Computed properties of CaHg2Zn2Te5 (R3m)

CaHg2Zn2Te5 was built from MgHg2Zn2Te5 (R3m; itself made from ZnTe by substitution) by replacing Mg by Ca.

Method
The geometry is from r2SCAN (our DFT code, 500 eV cutoff) under symmetry constraints. Single-point runs followed with the hybrid HSE06 (VASP). Values from PBEsol (our DFT code) follow a separate relaxation.

Computing times, on virtual CPUs of a shared Intel Xeon server
Method | k-points | One run
r2SCAN (our DFT code) | 6×6×6 | 3.2 min on 2 CPUs
PBEsol (our DFT code) | 6×6×6 | 3 min on 1 CPU
r2SCAN+D3(BJ) (our DFT code) | 6×6×6 | 3 min on 1 CPU
HSE06 (VASP) | 4×4×4 | not given
PBE0-1/3 (our DFT code) | 4×4×4 | 3.9 min on 8 CPUs
One run is the wall time to compute the 10-atom cell from scratch, at fixed geometry with those k-points, plus any analysis of its bands, orbitals and charges, which differs between methods. Semilocal runs correct the energies, forces and stresses of PBE0-1/3 (our DFT code) for a coarse k-mesh, and a single run's time leaves them out.

A machine-learned potential finds that this structure, once disturbed, distorts and gains at least 23 meV per atom. Spin-orbit coupling is left out of the properties listed below, though the crystal holds Hg and Te.

Properties
Property | r2SCAN | HSE06 | PBEsol
Band gap (eV) | 0.64 | 1.02 | 0.24
Formation energy (eV/atom) | −0.581 | n/a | −0.439
Volume per atom (Å³) | 34.05 | n/a | 33.10
Harmonic-mean electron mass (m_e) | 0.073 | n/a | n/a

In r2SCAN the gap is nearly direct; the valence edge is mainly Te p; the conduction edge is mainly Hg s and Te s. PBE0-1/3 typically makes a semiconductor's gap 1.1 eV too wide. The hybrid PBE0-1/3 in our DFT code disagrees on the band gap, giving 2.14 eV.

Stability
At 0 K, r2SCAN finds no imaginary vibration at the zone centre, though PBEsol finds a vibration that is very soft or unstable.

Structure
The crystal is trigonal (R3m). Its primitive cell in extended XYZ format, in Å:
10
Lattice="-4.5353 0 0 2.2676 -3.9277 0 2.2676 1.3092 19.1145" pbc="T T T"
Ca 0 0 17.184
Zn 0 -2.618 13.125
Zn 0 0 5.84
Te 0 -2.618 15.776
Te 2.268 -1.309 12.355
Te 0 0 8.483
Te 0 -2.618 5.076
Te -2.268 -1.309 1.159
Hg -2.268 -1.309 9.535
Hg 0 -2.618 2.261